Computed properties of NbW2Si6 (C2/m)

The starting structure is that of WSi2 (I4/mmm), with 1/3 of the W replaced by Nb in one ordered arrangement.

Method
Structure relaxed by PBE in the program GPAW. Relaxed separately: the machine-learned potential PET-OMAD-S.

Computing times, on virtual CPUs of a shared server
Method | k-points | One run
PBE (GPAW) | 7×7×7 | 1.8 min on 8 CPUs
PET-OMAD-S | n/a | under 1 s on 1 CPU
One run is the wall time to compute the 9-atom cell from scratch, at fixed geometry with those k-points, plus any analysis of its bands, orbitals and charges, which differs between methods.

The density of states is a broadened average over interpolated bands, and can be 20% or more from the value at the Fermi level itself.

Structure
Monoclinic, C2/m (No. 12), with a = 12.176 Å, b = 4.592 Å, c = 4.607 Å, β = 101.1°
Si 4i (0.5557, 0, 0.278), 4i (0.2225, 0, 0.613), 4i (0.1118, 0, 0.056)
Nb 2c (0, 0, 1/2)
W 4i (0.3329, 0, 0.167)

Stability
At 0 K, PBE in the program VASP finds no imaginary vibration at the zone centre.

Properties
Property | PBE | PET-OMAD-S
Formation energy (eV/atom) | −0.382 | −0.485
Volume per atom (Å³) | 14.04 | 13.70
Bulk modulus (GPa) | n/a | 196
Density of states at E_F (states/eV per atom) | 0.28 | n/a
Highest phonon at Γ (cm⁻¹) | n/a | 391

It has no band gap in PBE, and the states at the Fermi level are mainly W d and Nb d.